Relaxed structures: CuAsS

The outermost plane of As on both faces of a (001) film of CuAsS was replaced by Li, Ag or Bi. The film has 24 atoms in its cell. They relaxed, at the in-plane lattice that an earlier step gave it.

A (001) film of CuAsS, about 11 Å thick, relaxed in PBEsol:
24
Lattice="11.2536 0 0 0 3.7547 0 0 0 23.0301" pbc="T T F"
As 10.766 0.939 6.644
S 7.378 0.939 7.013
Cu 3.324 0.939 7.603
S 1.241 0.939 8.019
As 5.536 0.939 8.13
Cu 9.135 0.939 8.376
Cu 1.975 2.816 9.065
S 9.37 2.816 9.657
As 5.753 2.816 9.771
S 3.623 2.816 10.598
As 0.143 2.816 10.691
Cu 7.672 2.816 11.15
Cu 3.582 0.939 11.88
As 11.111 0.939 12.339
S 7.63 0.939 12.432
As 5.5 0.939 13.259
S 1.884 0.939 13.373
Cu 9.279 0.939 13.965
Cu 2.119 2.816 14.654
As 5.718 2.816 14.9
S 10.013 2.816 15.011
Cu 7.93 2.816 15.427
S 3.876 2.816 16.017
As 0.488 2.816 16.386

A (001) film of CuAsS, about 11 Å thick, relaxed in r2SCAN:
24
Lattice="11.2536 0 0 0 3.7547 0 0 0 23.0301" pbc="T T F"
As 10.819 0.939 6.568
S 7.394 0.939 6.941
Cu 3.376 0.939 7.469
S 1.299 0.939 7.93
As 5.571 0.939 8.058
Cu 9.184 0.939 8.299
Cu 1.96 2.816 9.052
As 5.762 2.816 9.709
S 9.384 2.816 9.656
S 3.654 2.816 10.561
As 0.136 2.816 10.691
Cu 7.65 2.816 11.139
Cu 3.604 0.939 11.891
As 11.118 0.939 12.339
S 7.599 0.939 12.469
As 5.491 0.939 13.321
S 1.87 0.939 13.374
Cu 9.294 0.939 13.978
Cu 2.069 2.816 14.731
As 5.682 2.816 14.972
S 9.955 2.816 15.1
Cu 7.878 2.816 15.561
S 3.86 2.816 16.089
As 0.434 2.816 16.463

A (001) film of CuAsS, about 11 Å thick, with Li for the outermost As, relaxed in PBEsol:
24
Lattice="11.2536 0 0 0 3.7547 0 0 0 22.7416" pbc="T T F"
S 7.403 0.939 7.232
Cu 3.308 0.939 7.488
S 1.224 0.939 7.667
Li 10.202 0.939 7.717
As 5.441 0.939 8.143
Cu 1.928 2.816 8.761
Cu 8.323 0.939 9.279
S 9.581 2.816 9.446
As 5.674 2.816 9.762
S 3.49 2.816 10.475
As 0.325 2.816 10.596
Cu 7.747 2.816 10.948
Cu 3.507 0.939 11.793
As 10.929 0.939 12.145
S 7.764 0.939 12.267
As 5.579 0.939 12.979
S 1.672 0.939 13.295
Cu 2.931 2.816 13.463
Cu 9.325 0.939 13.98
As 5.813 2.816 14.598
Li 1.052 2.816 15.024
S 10.029 2.816 15.075
Cu 7.946 2.816 15.254
S 3.85 2.816 15.51

A (001) film of CuAsS, about 11 Å thick, with Li for the outermost As, relaxed in r2SCAN:
24
Lattice="11.2536 0 0 0 3.7547 0 0 0 22.7416" pbc="T T F"
S 7.414 0.939 7.106
Cu 3.321 0.939 7.346
S 1.244 0.939 7.599
Li 10.224 0.939 7.636
As 5.454 0.939 8.003
Cu 1.918 2.816 8.749
Cu 8.324 0.939 9.172
S 9.564 2.816 9.443
As 5.669 2.816 9.639
S 3.549 2.816 10.448
As 0.3 2.816 10.584
Cu 7.68 2.816 10.914
Cu 3.573 0.939 11.828
As 10.954 0.939 12.157
S 7.705 0.939 12.293
As 5.585 0.939 13.102
S 1.689 0.939 13.298
Cu 2.93 2.816 13.569
Cu 9.335 0.939 13.993
As 5.799 2.816 14.738
Li 1.029 2.816 15.105
S 10.01 2.816 15.142
Cu 7.932 2.816 15.396
S 3.839 2.816 15.635

A (001) film of CuAsS, about 11 Å thick, with Ag for the outermost As, relaxed in PBEsol:
24
Lattice="11.2536 0 0 0 3.7547 0 0 0 22.7416" pbc="T T F"
S 7.465 0.939 7.045
Cu 3.348 0.939 7.357
Ag 10.188 0.939 7.351
S 1.278 0.939 7.724
As 5.5 0.939 8.011
Cu 1.988 2.816 8.798
Cu 8.371 0.939 9.098
S 9.505 2.816 9.541
As 5.716 2.816 9.642
S 3.576 2.816 10.435
As 0.297 2.816 10.593
Cu 7.686 2.816 10.952
Cu 3.567 0.939 11.79
As 10.956 0.939 12.148
S 7.678 0.939 12.307
As 5.538 0.939 13.1
S 1.748 0.939 13.201
Cu 2.882 2.816 13.643
Cu 9.266 0.939 13.944
As 5.754 2.816 14.73
S 9.975 2.816 15.018
Ag 1.066 2.816 15.391
Cu 7.905 2.816 15.385
S 3.789 2.816 15.696

A (001) film of CuAsS, about 11 Å thick, with Ag for the outermost As, relaxed in r2SCAN:
24
Lattice="11.2536 0 0 0 3.7547 0 0 0 22.7416" pbc="T T F"
S 7.556 0.939 6.78
Ag 10.369 0.939 6.811
Cu 3.471 0.939 7.211
S 1.384 0.939 7.595
As 5.648 0.939 7.866
Cu 8.684 0.939 8.692
Cu 1.97 2.816 8.766
As 5.804 2.816 9.532
S 9.365 2.816 9.665
S 3.677 2.816 10.293
As 0.212 2.816 10.557
Cu 7.594 2.816 11.105
Cu 3.66 0.939 11.636
As 11.042 0.939 12.184
S 7.576 0.939 12.449
S 1.889 0.939 13.077
As 5.45 0.939 13.209
Cu 9.284 0.939 13.975
Cu 2.57 2.816 14.049
As 5.606 2.816 14.876
S 9.869 2.816 15.147
Cu 7.783 2.816 15.531
Ag 0.885 2.816 15.93
S 3.697 2.816 15.962

A (001) film of CuAsS, about 11 Å thick, with Bi for the outermost As, relaxed in PBEsol:
24
Lattice="11.2536 0 0 0 3.7547 0 0 0 22.7416" pbc="T T F"
Bi 10.623 0.939 6.139
S 7.416 0.939 6.86
Cu 3.341 0.939 7.456
S 1.26 0.939 7.837
As 5.545 0.939 7.977
Cu 9.038 0.939 8.346
Cu 1.987 2.816 8.879
As 5.768 2.816 9.614
S 9.379 2.816 9.551
S 3.631 2.816 10.426
As 0.176 2.816 10.555
Cu 7.667 2.816 11.029
Cu 3.586 0.939 11.712
As 11.078 0.939 12.187
S 7.623 0.939 12.316
As 5.485 0.939 13.128
S 1.875 0.939 13.19
Cu 9.266 0.939 13.863
Cu 2.215 2.816 14.395
As 5.709 2.816 14.765
S 9.993 2.816 14.904
Cu 7.912 2.816 15.285
S 3.838 2.816 15.881
Bi 0.631 2.816 16.603

A (001) film of CuAsS, about 11 Å thick, with Bi for the outermost As, relaxed in r2SCAN:
24
Lattice="11.2536 0 0 0 3.7547 0 0 0 22.7416" pbc="T T F"
Bi 10.688 0.939 6.044
S 7.404 0.939 6.784
Cu 3.388 0.939 7.339
S 1.314 0.939 7.757
As 5.571 0.939 7.919
Cu 9.072 0.939 8.246
Cu 1.976 2.816 8.871
S 9.391 2.816 9.533
As 5.774 2.816 9.564
S 3.659 2.816 10.4
As 0.165 2.816 10.552
Cu 7.653 2.816 11.01
Cu 3.601 0.939 11.732
As 11.088 0.939 12.19
S 7.595 0.939 12.341
S 1.862 0.939 13.209
As 5.48 0.939 13.177
Cu 9.278 0.939 13.871
Cu 2.181 2.816 14.495
As 5.683 2.816 14.823
S 9.939 2.816 14.985
Cu 7.866 2.816 15.403
S 3.85 2.816 15.958
Bi 0.566 2.816 16.697
